Crystal record: Rb3FeSi2O7 (C2/c)

The starting structure is that of Cs3AlGe2O7 (C2/c), with Al replaced by Fe, Ge replaced by Si, and Cs replaced by Rb.

Method
VASP relaxed the atoms and the lattice in PBE+U, with PBE PAW potentials (O, Si, Fe_pv, Rb_sv), a 520 eV cutoff, Gaussian smearing of 0.05 eV, U = 5.3 eV on Fe d and 4×4×4 k-points along the computed cell's own vectors. r2SCAN was run once at that geometry, with no U, from the same starting spins. The spins are collinear and spin–orbit coupling is left out, so no moment has an orbital part. An atom's moment is the part within a sphere round it, so the atoms' moments needn't add up to the cell's. In a test, such moments on V to Ni lay typically 0.2 to 0.4 μB from measured ordered moments. In a test, a search of spin orders like the one below ended with antiparallel spins for three in four known antiferromagnets, and with parallel ones for seven in eight ferromagnets.

Computing times, on virtual CPUs of a shared Intel Xeon server
Method | k-points | Work | Runs | Total CPU time
PBE+U (VASP) | 4×4×4 | 1 cell of 26 atoms, relaxed | 5 | 4.5 h
r2SCAN (VASP) | 4×4×4 | 1 cell of 26 atoms, fixed geometry | 1 | 2.3 h
A total includes any relaxation, mostly from another method's geometry, and further runs for band edges, spin states, other properties or references, whose cells and meshes can differ.

The PBE+U formation energy is against the pure elements, each relaxed by the same method but with no U on Fe. It includes the fitted corrections of Wang et al. (2021) that the Materials Project uses: −0.687 eV for each O and −2.256 eV for each Fe. In a test on known compounds, such values lay typically 0.05 eV per atom from measured enthalpies, and over 0.18 in one case of ten. It doesn't show whether the crystal is stable against other compounds.

Structure
The crystal is monoclinic (C2/c). Its 26-atom cell in JSON:
{"lattice_angstrom": [[4.6081, -8.5425, -0.0617], [4.6081, 8.5425, -0.0617], [-4.4352, 0.0, 6.0749]], "species": ["O", "O", "O", "O", "O", "O", "O", "O", "O", "O", "O", "O", "O", "O", "Si", "Si", "Si", "Si", "Fe", "Fe", "Rb", "Rb", "Rb", "Rb", "Rb", "Rb"], "fractional": [[0.3146, 0.3281, 0.726], [0.3281, 0.3146, 0.226], [0.4866, 0.7381, 0.4977], [0.6719, 0.6854, 0.774], [0.0018, 0.7153, 0.4449], [0.5134, 0.2619, 0.5023], [0.7153, 0.0018, 0.9449], [0.7381, 0.4866, 0.9977], [0.6378, 0.3622, 0.25], [0.6854, 0.6719, 0.274], [0.2847, 0.9982, 0.0551], [0.3622, 0.6378, 0.75], [0.9982, 0.2847, 0.5551], [0.2619, 0.5134, 0.0023], [0.2258, 0.4334, 0.7516], [0.5666, 0.7742, 0.7484], [0.4334, 0.2258, 0.2516], [0.7742, 0.5666, 0.2484], [0.5569, 0.4431, 0.75], [0.4431, 0.5569, 0.25], [0.4123, 0.0178, 0.738], [0.9969, 0.0031, 0.75], [0.0178, 0.4123, 0.238], [0.0031, 0.9969, 0.25], [0.9822, 0.5877, 0.762], [0.5877, 0.9822, 0.262]]}

Spin moments in μB, in the same order of atoms:
PBE+U: 0.12 −0.12 −0.12 0.12 0.00 0.12 0.00 0.12 0.00 −0.12 0.00 0.00 0.00 −0.12 0.00 0.00 0.00 0.00 4.24 −4.24 0.00 0.00 0.00 0.00 0.00 0.00
r2SCAN: 0.16 −0.16 −0.15 0.16 0.00 0.15 0.00 0.15 0.01 −0.16 0.00 −0.01 0.00 −0.15 0.00 0.00 0.00 0.00 4.05 −4.05 0.00 0.00 0.00 0.00 0.00 0.00

Results
Property | Method and value
Net spin moment of the 26-atom cell | PBE+U gives 0.00 μB, r2SCAN gives 0.00 μB
Formation energy | PBE+U gives −2.584 eV/atom
Volume | PBE+U gives 18.22 Å³ per atom

In PBE+U the state given has antiparallel spins that cancel, and a gap at the computed k-points. Its spins started with sizes of 5 μB on Fe. The crystal was first relaxed from a start with parallel spins, and one other pattern of signs was then tried at that geometry. That lay 2 meV per atom of Fe below the first state, so it was relaxed in its turn and is the one given. The first had parallel spins, with a net moment of 10.00 μB for this cell. So small a difference leaves the true order open. The relaxation kept the symmetry of the atoms and their starting spins. Any distortions of under 0.02 Å were then averaged out.